Relaxed structures: Pb2ZrTiO6

A uniaxial stress strained Pb2ZrTiO6 along [001]. Positive strain is tensile. The atoms and the rest of the lattice relaxed, so that the only stress is the imposed one.

Pb2ZrTiO6 (I4mm), +0.5% uniaxial strain along [001], relaxed in PBE (VASP):
{"group": "I4mm", "cell": {"a": 5.695, "c": 8.704}, "sites": [["O", "2a", 0, 0, 0.5109], ["O", "2a", 0, 0, 0.9932], ["O", "8c", 0.2431, 0.2431, 0.7446], ["Pb", "4b", 0, 0.5, 0.066], ["Ti", "2a", 0, 0, 0.7863], ["Zr", "2a", 0, 0, 0.2894]]}

Pb2ZrTiO6 (I4mm), +1% uniaxial strain along [001], relaxed in PBE (VASP):
{"group": "I4mm", "cell": {"a": 5.688, "c": 8.747}, "sites": [["O", "2a", 0, 0, 0.5103], ["O", "2a", 0, 0, 0.9923], ["O", "8c", 0.2431, 0.2431, 0.7443], ["Pb", "4b", 0, 0.5, 0.0667], ["Ti", "2a", 0, 0, 0.7868], ["Zr", "2a", 0, 0, 0.2901]]}

Pb2ZrTiO6 (I4mm), +1.5% uniaxial strain along [001], relaxed in PBE (VASP):
{"group": "I4mm", "cell": {"a": 5.682, "c": 8.79}, "sites": [["O", "2a", 0, 0, 0.5097], ["O", "2a", 0, 0, 0.9915], ["O", "8c", 0.2431, 0.2431, 0.744], ["Pb", "4b", 0, 0.5, 0.0674], ["Ti", "2a", 0, 0, 0.7873], ["Zr", "2a", 0, 0, 0.2909]]}

Pb2ZrTiO6 (I4mm), +1.5% uniaxial strain along [001], other dimensions held, relaxed in PBE (VASP):
{"group": "I4mm", "cell": {"a": 5.701, "c": 8.79}, "sites": [["O", "2a", 0, 0, 0.5094], ["O", "2a", 0, 0, 0.9908], ["O", "8c", 0.2432, 0.2432, 0.744], ["Pb", "4b", 0, 0.5, 0.0682], ["Ti", "2a", 0, 0, 0.7869], ["Zr", "2a", 0, 0, 0.2907]]}
